Crystal record: RbHg3CoF9 (P-6c2)

The starting structure is that of RbBe3ZnF9 (P-6c2), with Zn replaced by Co, and Be replaced by Hg.

Method
VASP relaxed the atoms and the lattice in PBE+U, with PBE PAW potentials (F, Co, Rb_sv, Hg), a 520 eV cutoff, Gaussian smearing of 0.05 eV, U = 3.32 eV on Co d and 4×4×2 k-points along the computed cell's own vectors. r2SCAN was run once at that geometry, with no U, from the same starting spins. The spins are collinear and spin–orbit coupling is left out, so no moment has an orbital part. An atom's moment is the part within a sphere round it, so the atoms' moments needn't add up to the cell's. In a test, such moments on V to Ni lay typically 0.2 to 0.4 μB from measured ordered moments. In a test, a search of spin orders like the one below ended with antiparallel spins for three in four known antiferromagnets, and with parallel ones for seven in eight ferromagnets.

Computing times, on virtual CPUs of a shared server
Method | k-points | Work | Runs | Total CPU time
PBE+U (VASP) | 4×4×2 | 1 cell of 28 atoms, relaxed | 11 | 11 h
r2SCAN (VASP) | 4×4×2 | 1 cell of 28 atoms, fixed geometry | 1 | 3.1 h
A total includes any relaxation, mostly from another method's geometry, and further runs for band edges, spin states, other properties or references, whose cells and meshes can differ.

The atoms moved far, or the cell changed much in shape, as it relaxed. So its bonds may not be those of the starting structure. The PBE+U formation energy is against the pure elements, each relaxed by the same method but with no U on Co. It includes the fitted corrections of Wang et al. (2021) that the Materials Project uses: −0.462 eV for each F and −1.638 eV for each Co. In a test on known compounds, such values lay typically 0.05 eV per atom from measured enthalpies, and over 0.18 in one case of ten. It doesn't show whether the crystal is stable against other compounds.

Structure
The crystal is hexagonal, P-6c2 (No. 188), with a = 7.010 Å, c = 13.106 Å. These and the sites are of the conventional cell, and the computed one has 28 atoms.

Element | Site | Position | Spin moment in PBE+U (μB) | Spin moment in r2SCAN (μB)
F | 12l | 0.4177, 0.0904, 0.0869 | 0.02 | 0.04
F | 6k | 0.2743, 0.3178, 1/4 | 0.01 | 0.00
Co | 2e | 2/3, 1/3, 0 | 2.78 | 2.85
Rb | 2a | 0, 0, 0 | 0.00 | 0.00
Hg | 6k | 0.3901, 0.0388, 1/4 | 0.01 | 0.01

Results
Net spin moment of the 28-atom cell: PBE+U gives 6.00 μB, r2SCAN gives 6.39 μB
Formation energy: PBE+U gives −1.987 eV/atom
Volume: PBE+U gives 19.92 Å³ per atom

In PBE+U the state given has parallel spins, and a gap at the computed k-points. Its spins started with sizes of 4 μB on Co. The crystal was first relaxed from a start with parallel spins, and one other pattern of signs was then tried at that geometry. The first state is the one given. The other had antiparallel spins that cancel, and lay 753 meV per atom of Co above it. An order that wasn't tried may lie lower. The relaxation kept the symmetry of the atoms and their starting spins. Any distortions of under 0.02 Å were then averaged out.